Relaxed structures: NbCr2

In NbCr2, one Cr atom in 16 was replaced by Sn or Pb. All runs used one cell of 24 atoms, in which the atoms and the lattice relaxed.

Sn substituting for Cr in NbCr2 (Fd-3m), 1 in 16, relaxed in r2SCAN:
{"group": "R-3m", "cell": {"a": 9.801, "c": 12.245}, "sites": [["Cr", "9d", 0, 0.5, 0.5], ["Cr", "18f", 0, 0.2485, 0], ["Cr", "18h", 0.0878, 0.1757, 0.6761], ["Nb", "6c", 0, 0, 0.1221], ["Nb", "18h", 0.0051, 0.5025, 0.8757], ["Sn", "3b", 0, 0, 0.5]]}

Sn substituting for Cr in NbCr2 (Fd-3m), 1 in 16, relaxed in PBEsol:
{"group": "R-3m", "cell": {"a": 9.741, "c": 12.158}, "sites": [["Cr", "9d", 0, 0.5, 0.5], ["Cr", "18f", 0, 0.2487, 0], ["Cr", "18h", 0.0875, 0.1751, 0.6763], ["Nb", "6c", 0, 0, 0.1221], ["Nb", "18h", 0.0048, 0.5024, 0.8757], ["Sn", "3b", 0, 0, 0.5]]}

Sn substituting for Cr in NbCr2 (Fd-3m), 1 in 16, relaxed in HISS:
{"group": "R-3m", "cell": {"a": 9.67, "c": 12.239}, "sites": [["Cr", "9d", 0, 0.5, 0.5], ["Cr", "18f", 0, 0.2476, 0], ["Cr", "18h", 0.0898, 0.1796, 0.6754], ["Nb", "6c", 0, 0, 0.1221], ["Nb", "18h", 0.0071, 0.5036, 0.8755], ["Sn", "3b", 0, 0, 0.5]]}

Sn substituting for Cr in NbCr2 (Fd-3m), 1 in 16, relaxed in HSE06:
{"group": "R-3m", "cell": {"a": 9.726, "c": 12.215}, "sites": [["Cr", "9d", 0, 0.5, 0.5], ["Cr", "18f", 0, 0.248, 0], ["Cr", "18h", 0.0891, 0.1781, 0.676], ["Nb", "6c", 0, 0, 0.1221], ["Nb", "18h", 0.0062, 0.5031, 0.8754], ["Sn", "3b", 0, 0, 0.5]]}

Pb substituting for Cr in NbCr2 (Fd-3m), 1 in 16, relaxed in r2SCAN:
{"group": "R-3m", "cell": {"a": 9.822, "c": 12.288}, "sites": [["Cr", "9d", 0, 0.5, 0.5], ["Cr", "18f", 0, 0.2482, 0], ["Cr", "18h", 0.0888, 0.1776, 0.678], ["Nb", "6c", 0, 0, 0.1216], ["Nb", "18h", 0.0076, 0.5038, 0.8757], ["Pb", "3b", 0, 0, 0.5]]}

Pb substituting for Cr in NbCr2 (Fd-3m), 1 in 16, relaxed in PBEsol:
{"group": "R-3m", "cell": {"a": 9.762, "c": 12.2}, "sites": [["Cr", "9d", 0, 0.5, 0.5], ["Cr", "18f", 0, 0.2485, 0], ["Cr", "18h", 0.0885, 0.1769, 0.6782], ["Nb", "6c", 0, 0, 0.1215], ["Nb", "18h", 0.0073, 0.5036, 0.8757], ["Pb", "3b", 0, 0, 0.5]]}

Pb substituting for Cr in NbCr2 (Fd-3m), 1 in 16, relaxed in HISS:
{"group": "R-3m", "cell": {"a": 9.689, "c": 12.286}, "sites": [["Cr", "9d", 0, 0.5, 0.5], ["Cr", "18f", 0, 0.2472, 0], ["Cr", "18h", 0.091, 0.1821, 0.6768], ["Nb", "6c", 0, 0, 0.1218], ["Nb", "18h", 0.0094, 0.5047, 0.8755], ["Pb", "3b", 0, 0, 0.5]]}

Pb substituting for Cr in NbCr2 (Fd-3m), 1 in 16, relaxed in HSE06:
{"group": "R-3m", "cell": {"a": 9.746, "c": 12.26}, "sites": [["Cr", "9d", 0, 0.5, 0.5], ["Cr", "18f", 0, 0.2475, 0], ["Cr", "18h", 0.0902, 0.1805, 0.6778], ["Nb", "6c", 0, 0, 0.1218], ["Nb", "18h", 0.0086, 0.5043, 0.8754], ["Pb", "3b", 0, 0, 0.5]]}
